Relaxed structures: AuLi2AsS4

In AuLi2AsS4, every S atom was replaced by O, Se or Te. Each began in the structure of AuLi2AsS4, and the atoms and the lattice relaxed within its symmetry.

AuLi2AsSe4 (P-42m), held on the lattice of AuLi2AsS4, relaxed in PBEsol (VASP):
{"group": "P-42m", "cell": {"a": 5.449, "c": 5.491}, "sites": [["As", "1a", 0, 0, 0], ["Au", "1d", 0.5, 0.5, 0], ["Li", "2f", 0, 0.5, 0.5], ["Se", "4n", 0.2383, 0.2383, 0.2591]]}
